Trigonal Ge3Sn2S3Se7 from first principles

Ge3Sn2S3Se7 was derived from Hf3Sn2S3Se7 (P3m1; itself made from HfSe2 by substitution) by replacing Hf by Ge.

Structure relaxed by r2SCAN+rVV10 in the program VASP. Relaxed separately: rev-vdW-DF2 (VASP).

Computing times, on virtual CPUs of a shared Intel Xeon server
Method | k-points | One run
r2SCAN+rVV10 (VASP) | 8×8×1 | 3.8 min on 8 CPUs
rev-vdW-DF2 (VASP) | 8×8×1 | 2.6 min on 8 CPUs
MS0 (VASP) | 8×8×1 | 5.6 min on 2 CPUs
One run is the wall time to compute the 15-atom cell from scratch, at fixed geometry with those k-points, plus any analysis of its bands, orbitals and charges, which differs between methods.

The formation energy's elemental references include the S8 molecule.

Method | Formation energy (eV/atom) | Volume per atom (Å³)
r2SCAN+rVV10 | −0.276 | 23.30
rev-vdW-DF2 | −0.224 | 23.24

It has no band gap in r2SCAN+rVV10.

The crystal is trigonal (P3m1). Its primitive cell in extended XYZ format, in Å:
15
Lattice="3.6407 0 0 -1.8204 3.153 0 0 0 30.4456" pbc="T T T"
S 1.82 1.051 4.868
S 0 2.102 13.642
S 0 2.102 19.46
Se 0 2.102 1.801
Se 1.82 1.051 10.834
Se 0 2.102 7.676
Se 1.82 1.051 16.655
Se 1.82 1.051 22.501
Se 1.82 1.051 28.968
Se 0 2.102 25.779
Sn 0 0 0.164
Sn 0 0 24.138
Ge 0 0 6.206
Ge 0 0 12.305
Ge 0 0 18.122

Sn has 6 Se at 2.66 to 2.67 Å; Ge has 3 S at 2.49 and 3 Se at 2.56 to 2.57 Å.